Relaxed structures: Cd5Hg2S6Se

In Cd5Hg2S6Se, one Cd atom in 10 (site 3 of 5) was replaced by Mn or Ga. All runs used one cell of 28 atoms, in which the atoms and the lattice relaxed.

Cd5Hg2S6Se (Imm2), relaxed in r2SCAN+rVV10:
{"group": "Imm2", "cell": {"a": 4.173, "b": 4.175, "c": 41.22}, "sites": [["Cd", "2a", 0, 0, 0.2883], ["Cd", "2a", 0, 0, 0.4282], ["Cd", "2a", 0, 0, 0.7181], ["Cd", "2a", 0, 0, 0.8583], ["Cd", "2a", 0, 0, 0.9982], ["Hg", "2a", 0, 0, 0.1402], ["Hg", "2a", 0, 0, 0.5688], ["S", "2b", 0, 0.5, 0.1045], ["S", "2b", 0, 0.5, 0.2533], ["S", "2b", 0, 0.5, 0.3932], ["S", "2b", 0, 0.5, 0.533], ["S", "2b", 0, 0.5, 0.8233], ["S", "2b", 0, 0.5, 0.9632], ["Se", "2b", 0, 0.5, 0.6796]]}

Mn substituting for Cd (site 3 of 5) in Cd5Hg2S6Se (Imm2), 1 in 10, spin-polarized, relaxed in r2SCAN:
28
Lattice="-4.1816 4.1799 0 4.1815 4.1799 0 2.0908 -2.09 -20.6372" pbc="T T T"
S 2.089 -0.006 -19.306
S 2.092 4.186 -19.306
Hg 0 0 -17.811
Hg 0 4.18 -17.817
S 0.002 2.092 -16.325
S 4.18 2.088 -16.325
Hg -2.091 2.09 -14.839
Hg 2.091 2.09 -14.831
Se 2.084 -0.002 -13.194
Se 2.098 4.182 -13.194
Cd 0 0 -11.577
Cd 0 4.18 -11.603
S 0 2.1 -10.128
S 0 6.26 -10.128
Cd -2.091 2.09 -8.669
Cd 2.091 2.09 -8.668
S -2.165 4.18 -7.209
S 2.165 4.18 -7.209
Mn 0 0 -5.851
Cd 0 4.18 -5.851
S 0 2.016 -4.493
S 0 6.344 -4.493
Cd -2.091 2.09 -3.032
Cd 2.091 2.09 -3.033
S -2.081 4.18 -1.577
S 2.081 4.18 -1.577
Cd 0 0 -0.131
Cd 0 4.18 -0.108

Mn substituting for Cd (site 3 of 5) in Cd5Hg2S6Se (Imm2), 1 in 10, spin-polarized, relaxed in PBEsol:
28
Lattice="-4.1416 4.1398 0 4.1416 4.1397 0 2.0708 -2.0699 -20.4307" pbc="T T T"
S 2.07 -0.006 -19.119
S 2.072 4.146 -19.119
Hg 0 0 -17.639
Hg 0 4.14 -17.644
S 0.001 2.071 -16.163
S 4.14 2.068 -16.163
Hg -2.071 2.07 -14.689
Hg 2.071 2.07 -14.684
Se 2.062 -0.001 -13.056
Se 2.079 4.141 -13.056
Cd 0 4.14 -11.476
Cd 0 0 -11.445
S 0 2.082 -10.011
S 0 6.198 -10.011
Cd -2.071 2.07 -8.565
Cd 2.071 2.07 -8.565
S -2.162 4.14 -7.115
S 2.162 4.14 -7.115
Mn 0 0 -5.792
Cd 0 4.14 -5.792
S 0 1.979 -4.468
S 0 6.3 -4.468
Cd -2.071 2.07 -3.018
Cd 2.071 2.07 -3.019
S -2.06 4.14 -1.575
S 2.06 4.14 -1.575
Cd 0 0 -0.142
Cd 0 4.14 -0.116

Mn substituting for Cd (site 3 of 5) in Cd5Hg2S6Se (Imm2), 1 in 10, spin-polarized, relaxed in r2SCAN+rVV10:
28
Lattice="-4.161 4.1592 0 4.161 4.1591 0 2.0805 -2.0796 -20.5258" pbc="T T T"
S 2.078 -0.007 -19.199
S 2.082 4.166 -19.199
Hg 0 0 -17.712
Hg 0 4.159 -17.722
S 0.003 2.082 -16.237
S 4.158 2.077 -16.237
Hg -2.08 2.08 -14.764
Hg 2.08 2.08 -14.752
Se 2.072 -0.003 -13.125
Se 2.089 4.162 -13.125
Cd 0 0 -11.513
Cd 0 4.159 -11.545
S 0 2.091 -10.074
S 0 6.227 -10.074
Cd -2.081 2.08 -8.622
Cd 2.08 2.08 -8.621
S -2.156 4.159 -7.169
S 2.156 4.159 -7.169
Mn 0 0 -5.819
Cd 0 4.159 -5.819
S 0 2.004 -4.469
S 0 6.314 -4.469
Cd -2.08 2.08 -3.016
Cd 2.08 2.08 -3.016
S -2.07 4.159 -1.567
S 2.07 4.159 -1.567
Cd 0 0 -0.13
Cd 0 4.159 -0.103

Mn substituting for Cd (site 3 of 5) in Cd5Hg2S6Se (Imm2), 1 in 10, spin-polarized, relaxed in HSE06:
28
Lattice="-4.1845 4.1843 0 4.1844 4.1843 0 2.0922 -2.0921 -20.683" pbc="T T T"
S 2.092 -0.004 -19.327
S 2.093 4.188 -19.327
Hg 0 0 -17.842
Hg 0 4.184 -17.844
S 0.001 2.093 -16.359
S 4.184 2.091 -16.359
Hg -2.092 2.092 -14.874
Hg 2.092 2.092 -14.871
Se 2.088 -0.001 -13.244
Se 2.097 4.185 -13.244
Cd 0 0 -11.627
Cd 0 4.184 -11.645
S 0 2.099 -10.172
S 0 6.269 -10.172
Cd -2.092 2.092 -8.708
Cd 2.092 2.092 -8.708
S -2.152 4.184 -7.246
S 2.152 4.184 -7.246
Mn 0 0 -5.865
Cd 0 4.184 -5.864
S 0 2.032 -4.485
S 0 6.337 -4.485
Cd -2.092 2.092 -3.021
Cd 2.092 2.092 -3.021
S -2.085 4.184 -1.561
S 2.085 4.184 -1.561
Cd 0 0 -0.108
Cd 0 4.184 -0.093

Ga substituting for Cd (site 3 of 5) in Cd5Hg2S6Se (Imm2), 1 in 10, relaxed in r2SCAN:
28
Lattice="-4.1998 4.1899 0 4.2012 4.1913 0 2.0999 -2.095 -20.6214" pbc="T T T"
S 2.099 -0.011 -19.317
S 2.102 4.203 -19.317
Hg 0 0 -17.788
Hg 0.001 4.191 -17.796
S 0.003 2.098 -16.311
S 4.198 2.094 -16.311
Hg -2.1 2.095 -14.841
Hg 2.101 2.096 -14.83
Se 2.086 -0.002 -13.159
Se 2.115 4.194 -13.159
Cd 0 0 -11.566
Cd 0.001 4.191 -11.621
S 0.001 2.119 -10.078
S 0.001 6.262 -10.078
Cd -2.1 2.095 -8.682
Cd 2.101 2.096 -8.681
S -2.241 4.19 -7.143
S 2.242 4.191 -7.143
Cd 0.001 4.191 -5.855
Ga 0 0 -5.848
S 0 1.954 -4.545
S 0.001 6.427 -4.545
Cd -2.1 2.095 -3.012
Cd 2.101 2.096 -3.012
S -2.077 4.19 -1.614
S 2.078 4.191 -1.614
Cd 0 0 -0.131
Cd 0.001 4.191 -0.081

Ga substituting for Cd (site 3 of 5) in Cd5Hg2S6Se (Imm2), 1 in 10, relaxed in PBEsol:
28
Lattice="-4.1602 4.1531 0 4.1607 4.1536 0 2.0801 -2.0765 -20.4497" pbc="T T T"
S 2.079 -0.01 -19.143
S 2.082 4.163 -19.143
Hg 0 0 -17.643
Hg 0 4.153 -17.649
S 0.002 2.078 -16.176
S 4.159 2.075 -16.176
Hg -2.08 2.077 -14.717
Hg 2.08 2.077 -14.71
Se 2.067 -0.001 -13.063
Se 2.093 4.155 -13.063
Cd 0 0 -11.474
Cd 0 4.153 -11.522
S 0 2.097 -10.011
S 0 6.21 -10.011
Cd -2.08 2.077 -8.615
Cd 2.08 2.077 -8.614
S -2.203 4.153 -7.102
S 2.203 4.154 -7.102
Ga 0 0 -5.8
Cd 0 4.153 -5.801
S 0 1.953 -4.49
S 0 6.354 -4.49
Cd -2.08 2.077 -2.98
Cd 2.08 2.077 -2.98
S -2.061 4.153 -1.583
S 2.061 4.153 -1.583
Cd 0 0 -0.124
Cd 0 4.153 -0.081

Ga substituting for Cd (site 3 of 5) in Cd5Hg2S6Se (Imm2), 1 in 10, relaxed in r2SCAN+rVV10:
28
Lattice="-4.1806 4.1685 0 4.1828 4.1706 0 2.0903 -2.0842 -20.498" pbc="T T T"
S 2.088 -0.013 -19.196
S 2.094 4.184 -19.196
Hg 0 0 -17.68
Hg 0.001 4.17 -17.692
S 0.005 2.088 -16.213
S 4.178 2.082 -16.213
Hg -2.09 2.084 -14.758
Hg 2.091 2.085 -14.741
Se 2.074 -0.004 -13.085
Se 2.109 4.174 -13.085
Cd 0.001 4.17 -11.557
Cd 0 0 -11.494
S 0.001 2.11 -10.021
S 0.001 6.229 -10.021
Cd -2.09 2.084 -8.63
Cd 2.091 2.085 -8.629
S -2.23 4.169 -7.101
S 2.232 4.17 -7.101
Ga 0 0 -5.813
Cd 0.001 4.17 -5.821
S 0 1.946 -4.515
S 0.002 6.394 -4.515
Cd -2.09 2.084 -2.994
Cd 2.091 2.085 -2.995
S -2.065 4.169 -1.599
S 2.067 4.17 -1.599
Cd 0 0 -0.133
Cd 0.001 4.17 -0.076

Ga substituting for Cd (site 3 of 5) in Cd5Hg2S6Se (Imm2), 1 in 10, relaxed in HSE06:
28
Lattice="-4.2002 4.1942 0 4.2014 4.1954 0 2.1001 -2.0971 -20.6685" pbc="T T T"
S 2.1 -0.009 -19.345
S 2.102 4.204 -19.345
Hg 0 0 -17.82
Hg 0.001 4.195 -17.824
S 0.002 2.099 -16.348
S 4.199 2.097 -16.348
Hg -2.1 2.097 -14.875
Hg 2.101 2.098 -14.87
Se 2.089 -0.001 -13.207
Se 2.113 4.196 -13.207
Cd 0.001 4.195 -11.66
Cd 0 0 -11.615
S 0 2.119 -10.113
S 0.001 6.27 -10.113
Cd -2.1 2.097 -8.715
Cd 2.101 2.098 -8.715
S -2.243 4.194 -7.165
S 2.244 4.195 -7.165
Ga 0 0 -5.862
Cd 0.001 4.195 -5.865
S 0 1.954 -4.554
S 0.001 6.435 -4.554
Cd -2.1 2.097 -3.006
Cd 2.101 2.098 -3.007
S -2.079 4.195 -1.608
S 2.08 4.195 -1.608
Cd 0 0 -0.109
Cd 0.001 4.195 -0.069
